Relaxed structures: Y3Fe2Co6Ni

In Y3Fe2Co6Ni, every Y atom was replaced by Sc, La, Tb or Lu. Each began in the structure of Y3Fe2Co6Ni, and the atoms and the lattice relaxed within its symmetry.

Y3Fe2Co6Ni (R-3m), spin-polarized, relaxed in PBEsol (VASP):
{"group": "R-3m", "cell": {"a": 4.94, "c": 23.795}, "sites": [["Co", "18h", 0.0003, 0.5002, 0.0806], ["Fe", "6c", 0, 0, 0.3336], ["Ni", "3b", 0, 0, 0.5], ["Y", "3a", 0, 0, 0], ["Y", "6c", 0, 0, 0.1401]]}

La3Fe2Co6Ni (R-3m), spin-polarized, relaxed in PBEsol (VASP):
{"group": "R-3m", "cell": {"a": 5.027, "c": 23.934}, "sites": [["Co", "18h", 0.0071, 0.5035, 0.0782], ["Fe", "6c", 0, 0, 0.3314], ["La", "3a", 0, 0, 0], ["La", "6c", 0, 0, 0.1391], ["Ni", "3b", 0, 0, 0.5]]}

Lu3Fe2Co6Ni (R-3m), spin-polarized, relaxed in PBEsol (VASP):
{"group": "R-3m", "cell": {"a": 4.88, "c": 23.616}, "sites": [["Co", "18h", 0.0037, 0.5019, 0.9182], ["Fe", "6c", 0, 0, 0.3347], ["Lu", "3a", 0, 0, 0], ["Lu", "6c", 0, 0, 0.1402], ["Ni", "3b", 0, 0, 0.5]]}

Lu3Fe2Co6Ni (R-3m), held on the lattice of Y3Fe2Co6Ni, spin-polarized, relaxed in r2SCAN (VASP):
{"group": "R-3m", "cell": {"a": 5.064, "c": 24.039}, "sites": [["Co", "18h", 0.0065, 0.5033, 0.0815], ["Fe", "6c", 0, 0, 0.3316], ["Lu", "3a", 0, 0, 0], ["Lu", "6c", 0, 0, 0.1421], ["Ni", "3b", 0, 0, 0.5]]}

Lu3Fe2Co6Ni (R-3m), held on the lattice of Y3Fe2Co6Ni, spin-polarized, relaxed in PBEsol (VASP):
{"group": "R-3m", "cell": {"a": 4.94, "c": 23.796}, "sites": [["Co", "18h", 0.0044, 0.5022, 0.9184], ["Fe", "6c", 0, 0, 0.335], ["Lu", "3a", 0, 0, 0], ["Lu", "6c", 0, 0, 0.1402], ["Ni", "3b", 0, 0, 0.5]]}
